K4AlTaCl12 (R-3m)

The starting structure is that of K2TiCl6 (Fm-3m), with Ti replaced by equal parts of Al and Ta in one ordered arrangement.

PBEsol: plane-wave DFT (GPAW), gave the structure
HSE06@PBE: hybrid DFT (GPAW), at the PBEsol geometry
MACE-MPA-0: machine-learned potential, relaxed for itself
LAK: meta-GGA DFT (VASP), at the PBEsol geometry

Computing times, on virtual CPUs of a shared server
Method | k-points | One run
PBEsol (GPAW) | 4×4×4 | 4.9 min on 8 CPUs
LAK (VASP) | 4×4×4 | not given
HSE06@PBE (GPAW) | 2×2×2 | 7.1 min on 4 CPUs
MACE-MPA-0 | n/a | under 1 s on 1 CPU
One run is the wall time to compute the 18-atom cell from scratch, at fixed geometry with those k-points, plus any analysis of its bands, orbitals and charges, which differs between methods.

A machine-learned potential finds that this structure, once disturbed, distorts and gains at least 11 meV per atom.

The crystal is trigonal, R-3m (No. 166, hexagonal axes), with a = 6.905 Å, c = 34.547 Å. Its sites are Al 3a (0, 0, 0); Cl 18h (0.0119, 0.5060, 0.1273), 18h (0.3170, 0.1585, 0.0393); K 6c (0, 0, 0.3618), 6c (0, 0, 0.1087); Ta 3b (0, 0, 1/2). Ta has 6 Cl at 2.35 Å; Al has 6 Cl at 2.33 Å.

Band gap (eV): PBEsol gives 1.27, HSE06@PBE gives 2.85, LAK gives 1.75
Formation energy (eV/atom): PBEsol gives −1.753, MACE-MPA-0 gives −1.811
Volume per atom (Å³): PBEsol gives 26.42, MACE-MPA-0 gives 30.88
Harmonic-mean hole mass (m_e): PBEsol gives 2.06

In PBEsol the gap is direct; the valence edge is mainly Cl p; the conduction edge is mainly Ta d.

At 0 K, MACE-MPA-0 finds it unstable, with imaginary vibration at the zone centre (down to 43i cm⁻¹).